Relaxed structures: Hf2TaNbN4

In Hf2TaNbN4, every Ta atom was replaced by V, Zr or Mo. Each began in the structure of Hf2TaNbN4, and the atoms and the lattice relaxed within its symmetry.

Hf2VNbN4 (P-6m2), relaxed in PBEsol (Quantum ESPRESSO):
{"group": "P-6m2", "cell": {"a": 2.985, "c": 10.78}, "sites": [["Hf", "2g", 0, 0, 0.2431], ["N", "2h", "1/3", "2/3", 0.1135], ["N", "2h", "1/3", "2/3", 0.3756], ["Nb", "1f", "2/3", "1/3", 0.5], ["V", "1e", "2/3", "1/3", 0]]}

Hf2MoNbN4 (P-6m2), relaxed in r2SCAN (VASP):
{"group": "P-6m2", "cell": {"a": 3.013, "c": 11.097}, "sites": [["Hf", "2g", 0, 0, 0.2502], ["Mo", "1e", "2/3", "1/3", 0], ["N", "2h", "1/3", "2/3", 0.1199], ["N", "2h", "1/3", "2/3", 0.3779], ["Nb", "1f", "2/3", "1/3", 0.5]]}

Hf2VNbN4 (P-6m2), held on the lattice of Hf2TaNbN4, relaxed in r2SCAN (VASP):
{"group": "P-6m2", "cell": {"a": 3.031, "c": 11.098}, "sites": [["Hf", "2g", 0, 0, 0.2435], ["N", "2h", "1/3", "2/3", 0.1151], ["N", "2h", "1/3", "2/3", 0.3754], ["Nb", "1f", "2/3", "1/3", 0.5], ["V", "1e", "2/3", "1/3", 0]]}

Hf2VNbN4 (P-6m2), held on the lattice of Hf2TaNbN4, relaxed in PBEsol (Quantum ESPRESSO):
{"group": "P-6m2", "cell": {"a": 3.021, "c": 11.002}, "sites": [["Hf", "2g", 0, 0, 0.2435], ["N", "2h", "1/3", "2/3", 0.1141], ["N", "2h", "1/3", "2/3", 0.376], ["Nb", "1f", "2/3", "1/3", 0.5], ["V", "1e", "2/3", "1/3", 0]]}
